La2Pd2PAsO2 (P4mm)

The starting structure is a calculated one from the Open Quantum Materials Database.

How was it computed?
PBEsol: plane-wave DFT, gave the structure
HSE06: hybrid DFT, relaxed for itself
SevenNet-0: machine-learned potential, relaxed for itself
r2SCAN: meta-GGA DFT, relaxed for itself

Computing times, on virtual CPUs of a shared Intel Xeon server
Method | k-points | One run
PBEsol | 9×9×5 | 1.8 min on 1 CPU
r2SCAN | 9×9×5 | 2.3 min on 1 CPU
HSE06 | 7×7×4 | 2.9 min on 4 CPUs
SevenNet-0 | n/a | under 1 s on 1 CPU
PBEsol+DMFT (w2dynamics) | 8×8×4 | not given
One run is the wall time to compute the 8-atom cell from scratch, at fixed geometry with those k-points, plus any analysis of its bands, orbitals and charges, which differs between methods. DMFT's k-points and times are for primitive cells, which can have fewer atoms, and one run covers its bands and all the iterations of its loop.

The formation energy's elemental references include orthorhombic P. HSE06 tends to make a metal's bands too wide and its moments too large, so a GGA is often nearer to measurement. The density of states is a broadened average over interpolated bands, and can be 20% or more from the value at the Fermi level itself.

Where are the atoms?
The crystal is tetragonal (P4mm). Its primitive cell in POSCAR format:
La2Pd2PAsO2
1.0
4.1657 0 0
0 4.1657 0
0 0 8.1586
O P As Pd La
2 1 1 2 2
Direct
0.5 0 0.1403
0 0.5 0.1403
0.5 0.5 0.7872
0 0 0.4811
0.5 0 0.6495
0 0.5 0.6495
0 0 0.9994
0.5 0.5 0.2817

What does the calculation predict?
Formation energy (eV/atom): PBEsol gives −1.959, HSE06 gives −2.040, SevenNet-0 gives −1.842, r2SCAN gives −2.087
Volume per atom (Å³): PBEsol gives 17.70, HSE06 gives 18.21, SevenNet-0 gives 18.96, r2SCAN gives 18.34
Bulk modulus (GPa): PBEsol gives 97, r2SCAN gives 93
Density of states at E_F (states/eV per atom): PBEsol gives 0.39, HSE06 gives 0.28, r2SCAN gives 0.36
Shear modulus (GPa): PBEsol gives 44, r2SCAN gives 42
Debye temperature from elasticity (K): PBEsol gives 311, r2SCAN gives 307
Highest phonon at Γ (cm⁻¹): PBEsol gives 393, SevenNet-0 gives 444, r2SCAN gives 398

It has no band gap in PBEsol. It has none in HSE06 either. Dynamical mean-field theory (PBEsol+DMFT in w2dynamics; U = 5.2 eV and J = 0.7 eV on Pd d; a static U of 2 eV on As p and 8 eV on O p and 2 eV on P p; no 4f states) describes the paramagnet at 600 K. Such results depend on U and J, and some true Mott insulators stay metals. The paramagnet is a Fermi liquid. It has a mass enhancement of 1.0 and no large unscreened d moment.

What is known of its stability?
At 0 K, PBEsol finds no imaginary vibration at the zone centre, though SevenNet-0 finds a vibration that is very soft or unstable.